Relaxed structures: MgZrZnSn

In MgZrZnSn, a fraction x of the Zr atoms was replaced by Ta. Every composition used one cell of 12 atoms with 3 of these sites, and the atoms and the lattice relaxed.

MgZrZnSn (P-1), relaxed in PBEsol (our DFT code):
{"group": "P-1", "cell": {"a": 4.147, "b": 4.247, "c": 4.34, "alpha": 90.11, "beta": 90.1, "gamma": 90.04}, "sites": [["Mg", "1a", 0, 0, 0], ["Sn", "1f", 0.5, 0, 0.5], ["Zn", "1e", 0.5, 0.5, 0], ["Zr", "1g", 0, 0.5, 0.5]]}

MgZrZnSn (P-1), relaxed in GAM (VASP):
{"group": "P-1", "cell": {"a": 4.256, "b": 4.294, "c": 4.347, "alpha": 90.09, "beta": 90.09, "gamma": 90.03}, "sites": [["Mg", "1a", 0, 0, 0], ["Sn", "1f", 0.5, 0, 0.5], ["Zn", "1e", 0.5, 0.5, 0], ["Zr", "1g", 0, 0.5, 0.5]]}

MgZrZnSn (P-1), relaxed in r2SCAN (our DFT code):
{"group": "P-1", "cell": {"a": 4.183, "b": 4.283, "c": 4.363, "alpha": 90.13, "beta": 90.1, "gamma": 90.01}, "sites": [["Mg", "1a", 0, 0, 0], ["Sn", "1f", 0.5, 0, 0.5], ["Zn", "1e", 0.5, 0.5, 0], ["Zr", "1g", 0, 0.5, 0.5]]}

Mg3Zr2TaZn3Sn3 (P-1), relaxed in GAM (VASP):
{"group": "P-1", "cell": {"a": 6.002, "b": 6.017, "c": 7.379, "alpha": 89.25, "beta": 89.54, "gamma": 60.49}, "sites": [["Mg", "1a", 0, 0, 0], ["Mg", "2i", 0.3366, 0.3334, 0.6715], ["Sn", "1c", 0, 0.5, 0], ["Sn", "2i", 0.3362, 0.8296, 0.6712], ["Ta", "1e", 0.5, 0.5, 0], ["Zn", "1d", 0.5, 0, 0], ["Zn", "2i", 0.1685, 0.6657, 0.3283], ["Zr", "2i", 0.1657, 0.1673, 0.3389]]}

Mg3Zr2TaZn3Sn3 (P-1), relaxed in r2SCAN (our DFT code):
{"group": "P-1", "cell": {"a": 5.942, "b": 5.978, "c": 7.339, "alpha": 88.27, "beta": 88.95, "gamma": 61.05}, "sites": [["Mg", "1a", 0, 0, 0], ["Mg", "2i", 0.3394, 0.3338, 0.6718], ["Sn", "1c", 0, 0.5, 0], ["Sn", "2i", 0.3363, 0.8315, 0.6725], ["Ta", "1e", 0.5, 0.5, 0], ["Zn", "1d", 0.5, 0, 0], ["Zn", "2i", 0.1677, 0.6637, 0.3268], ["Zr", "2i", 0.1642, 0.169, 0.3394]]}

Mg3Zr2TaZn3Sn3 (P-1), relaxed in HSE06 (our DFT code):
{"group": "P-1", "cell": {"a": 5.939, "b": 5.996, "c": 7.345, "alpha": 88.16, "beta": 89.12, "gamma": 61.02}, "sites": [["Mg", "1a", 0, 0, 0], ["Mg", "2i", 0.3389, 0.3339, 0.6714], ["Sn", "1c", 0, 0.5, 0], ["Sn", "2i", 0.3355, 0.832, 0.672], ["Ta", "1e", 0.5, 0.5, 0], ["Zn", "1d", 0.5, 0, 0], ["Zn", "2i", 0.1672, 0.6642, 0.3276], ["Zr", "2i", 0.1646, 0.1694, 0.3385]]}

Mg3ZrTa2Zn3Sn3 (P-1), relaxed in r2SCAN (our DFT code):
{"group": "P-1", "cell": {"a": 5.893, "b": 5.926, "c": 7.27, "alpha": 88.44, "beta": 88.97, "gamma": 61.05}, "sites": [["Mg", "1e", 0.5, 0.5, 0], ["Mg", "2i", 0.1719, 0.1668, 0.3397], ["Sn", "1d", 0.5, 0, 0], ["Sn", "2i", 0.1741, 0.6602, 0.3411], ["Ta", "2i", 0.3295, 0.3314, 0.6781], ["Zn", "1c", 0, 0.5, 0], ["Zn", "2i", 0.3364, 0.8285, 0.661], ["Zr", "1a", 0, 0, 0]]}

Mg3ZrTa2Zn3Sn3 (P-1), relaxed in HSE06 (our DFT code):
{"group": "P-1", "cell": {"a": 5.894, "b": 5.946, "c": 7.272, "alpha": 88.28, "beta": 89.1, "gamma": 61.07}, "sites": [["Mg", "1e", 0.5, 0.5, 0], ["Mg", "2i", 0.1712, 0.1669, 0.3385], ["Sn", "1d", 0.5, 0, 0], ["Sn", "2i", 0.1714, 0.6618, 0.3394], ["Ta", "2i", 0.331, 0.333, 0.6746], ["Zn", "1c", 0, 0.5, 0], ["Zn", "2i", 0.3357, 0.83, 0.6622], ["Zr", "1a", 0, 0, 0]]}

MgTaZnSn (P-1), relaxed in PBEsol (our DFT code):
{"group": "P-1", "cell": {"a": 4.019, "b": 4.204, "c": 4.21, "alpha": 90.04, "beta": 90.09, "gamma": 90.04}, "sites": [["Mg", "1a", 0, 0, 0], ["Sn", "1e", 0.5, 0.5, 0], ["Ta", "1g", 0, 0.5, 0.5], ["Zn", "1f", 0.5, 0, 0.5]]}

MgTaZnSn (P-1), relaxed in r2SCAN (our DFT code):
{"group": "P-1", "cell": {"a": 4.077, "b": 4.193, "c": 4.219, "alpha": 89.98, "beta": 89.95, "gamma": 89.87}, "sites": [["Mg", "1a", 0, 0, 0], ["Sn", "1f", 0.5, 0, 0.5], ["Ta", "1g", 0, 0.5, 0.5], ["Zn", "1e", 0.5, 0.5, 0]]}

MgTaZnSn (P-1), relaxed in HSE06 (our DFT code):
{"group": "P-1", "cell": {"a": 4.093, "b": 4.181, "c": 4.236, "alpha": 89.96, "beta": 89.94, "gamma": 89.96}, "sites": [["Mg", "1a", 0, 0, 0], ["Sn", "1f", 0.5, 0, 0.5], ["Ta", "1g", 0, 0.5, 0.5], ["Zn", "1e", 0.5, 0.5, 0]]}
